Relaxed structures: Au2AsPO8

In Au2AsPO8, every O atom was replaced by S or Se. Each began in the structure of Au2AsPO8, and the atoms and the lattice relaxed within its symmetry.

Au2AsPO8 (C2), relaxed in LDA (Quantum ESPRESSO):
{"group": "C2", "cell": {"a": 7.867, "b": 5.559, "c": 7.738, "beta": 96.38}, "sites": [["As", "2a", 0, 0.0743, 0], ["Au", "4c", 0.2467, 0.2506, 0.7428], ["O", "4c", 0.0161, 0.2458, 0.8168], ["O", "4c", 0.0219, 0.7703, 0.3372], ["O", "4c", 0.1674, 0.0728, 0.5291], ["O", "4c", 0.1862, 0.9109, 0.0333], ["P", "2b", 0, 0.9251, 0.5]]}

Au2AsPO8 (C2), relaxed in vdW-DF2 (VASP) (doubtful: it relaxed to a cell whose proportions differ from the given one's by over 8%):
{"group": "C2", "cell": {"a": 8.215, "b": 5.591, "c": 8.201, "beta": 95.86}, "sites": [["As", "2a", 0, 0.0738, 0], ["Au", "4c", 0.2467, 0.2509, 0.7421], ["O", "4c", 0.0194, 0.2493, 0.8245], ["O", "4c", 0.024, 0.7689, 0.3451], ["O", "4c", 0.1613, 0.0773, 0.5295], ["O", "4c", 0.1796, 0.9038, 0.0346], ["P", "2b", 0, 0.9259, 0.5]]}

Au2AsPO8 (C2), relaxed in AM05 (SIESTA) (doubtful: it relaxed to a cell whose proportions differ from the given one's by over 8%):
{"group": "C2", "cell": {"a": 7.798, "b": 6.101, "c": 7.631, "beta": 97.91}, "sites": [["As", "2a", 0, 0.0679, 0], ["Au", "4c", 0.2466, 0.2499, 0.7424], ["O", "4c", 0.0105, 0.2295, 0.8127], ["O", "4c", 0.0155, 0.7847, 0.3317], ["O", "4c", 0.174, 0.0639, 0.5289], ["O", "4c", 0.194, 0.9231, 0.0345], ["P", "2b", 0, 0.9298, 0.5]]}

Au2AsPS8 (C2), relaxed in PBEsol (our DFT code):
{"group": "C2", "cell": {"a": 8.829, "b": 7.261, "c": 8.705, "beta": 99.97}, "sites": [["As", "2a", 0, 0.0767, 0], ["Au", "4c", 0.249, 0.246, 0.7425], ["P", "2b", 0, 0.9133, 0.5], ["S", "4c", 0.0026, 0.2564, 0.2059], ["S", "4c", 0.0066, 0.7622, 0.7021], ["S", "4c", 0.2119, 0.0421, 0.5296], ["S", "4c", 0.2323, 0.9482, 0.0455]]}

Au2AsPS8 (C2), relaxed in LDA (Quantum ESPRESSO):
{"group": "C2", "cell": {"a": 8.756, "b": 7.071, "c": 8.498, "beta": 100.01}, "sites": [["As", "2a", 0, 0.0827, 0], ["Au", "4c", 0.2487, 0.2455, 0.7423], ["P", "2b", 0, 0.9046, 0.5], ["S", "4c", 0.0051, 0.2689, 0.2103], ["S", "4c", 0.0092, 0.7514, 0.7071], ["S", "4c", 0.2135, 0.0342, 0.5275], ["S", "4c", 0.237, 0.9564, 0.0451]]}

Au2AsPS8 (C2), relaxed in vdW-DF2 (VASP):
{"group": "C2", "cell": {"a": 9.114, "b": 7.677, "c": 9.04, "beta": 100.79}, "sites": [["As", "2a", 0, 0.0833, 0], ["Au", "4c", 0.247, 0.2474, 0.7421], ["P", "2b", 0, 0.9091, 0.5], ["S", "4c", 0.0063, 0.7605, 0.6971], ["S", "4c", 0.0066, 0.2557, 0.2064], ["S", "4c", 0.2078, 0.0381, 0.5321], ["S", "4c", 0.2292, 0.952, 0.0464]]}

Au2AsPS8 (C2), relaxed in r2SCAN+D3(BJ) (our DFT code):
{"group": "C2", "cell": {"a": 8.879, "b": 7.211, "c": 8.716, "beta": 99.54}, "sites": [["As", "2a", 0, 0.0837, 0], ["Au", "4c", 0.2477, 0.2481, 0.7441], ["P", "2b", 0, 0.9104, 0.5], ["S", "4c", 0.0042, 0.7568, 0.6998], ["S", "4c", 0.0053, 0.2567, 0.2077], ["S", "4c", 0.209, 0.0416, 0.5304], ["S", "4c", 0.2253, 0.9498, 0.04]]}

Au2AsPSe8 (C2), unstable to distortion according to a learned potential, relaxed in PBEsol (our DFT code):
{"group": "C2", "cell": {"a": 9.074, "b": 7.73, "c": 8.995, "beta": 99.68}, "sites": [["As", "2a", 0, 0.0558, 0], ["Au", "4c", 0.249, 0.2415, 0.737], ["P", "2b", 0, 0.9146, 0.5], ["Se", "4c", 0.0049, 0.2692, 0.1992], ["Se", "4c", 0.0183, 0.7625, 0.7131], ["Se", "4c", 0.2219, 0.0438, 0.5192], ["Se", "4c", 0.2326, 0.4477, 0.9423]]}

Au2AsPSe8 (C2), unstable to distortion according to a learned potential, relaxed in LDA (Quantum ESPRESSO):
{"group": "C2", "cell": {"a": 9.034, "b": 7.515, "c": 8.725, "beta": 99.1}, "sites": [["As", "2a", 0, 0.0586, 0], ["Au", "4c", 0.2485, 0.2414, 0.7381], ["P", "2b", 0, 0.9085, 0.5], ["Se", "4c", 0.0077, 0.2793, 0.2041], ["Se", "4c", 0.0194, 0.751, 0.718], ["Se", "4c", 0.2221, 0.0393, 0.5148], ["Se", "4c", 0.2306, 0.4553, 0.947]]}

Au2AsPSe8 (C2), unstable to distortion according to a learned potential, relaxed in vdW-DF2 (VASP):
{"group": "C2", "cell": {"a": 9.335, "b": 8.441, "c": 9.443, "beta": 101.49}, "sites": [["As", "2a", 0, 0.0646, 0], ["Au", "4c", 0.247, 0.2424, 0.7358], ["P", "2b", 0, 0.9132, 0.5], ["Se", "4c", 0.0103, 0.2643, 0.2017], ["Se", "4c", 0.0196, 0.7651, 0.7082], ["Se", "4c", 0.2227, 0.0403, 0.5272], ["Se", "4c", 0.2295, 0.449, 0.9338]]}

Au2AsPSe8 (C2), unstable to distortion according to a learned potential, relaxed in r2SCAN+D3(BJ) (our DFT code):
{"group": "C2", "cell": {"a": 9.161, "b": 7.677, "c": 9.106, "beta": 99.89}, "sites": [["As", "2a", 0, 0.0717, 0], ["Au", "4c", 0.2498, 0.2425, 0.7407], ["P", "2b", 0, 0.9099, 0.5], ["Se", "4c", 0.005, 0.269, 0.2034], ["Se", "4c", 0.0148, 0.756, 0.7087], ["Se", "4c", 0.22, 0.0396, 0.5262], ["Se", "4c", 0.2492, 0.452, 0.9464]]}

Au2AsPSe8 (C2), unstable to distortion according to a learned potential, relaxed in AM05 (SIESTA):
{"group": "C2", "cell": {"a": 9.211, "b": 7.866, "c": 9.081, "beta": 99.3}, "sites": [["As", "2a", 0, 0.0526, 0], ["Au", "4c", 0.2488, 0.74, 0.2659], ["P", "2b", 0, 0.9172, 0.5], ["Se", "4c", 0.0037, 0.2679, 0.1993], ["Se", "4c", 0.0219, 0.7649, 0.713], ["Se", "4c", 0.2202, 0.0454, 0.5118], ["Se", "4c", 0.2315, 0.4469, 0.9416]]}
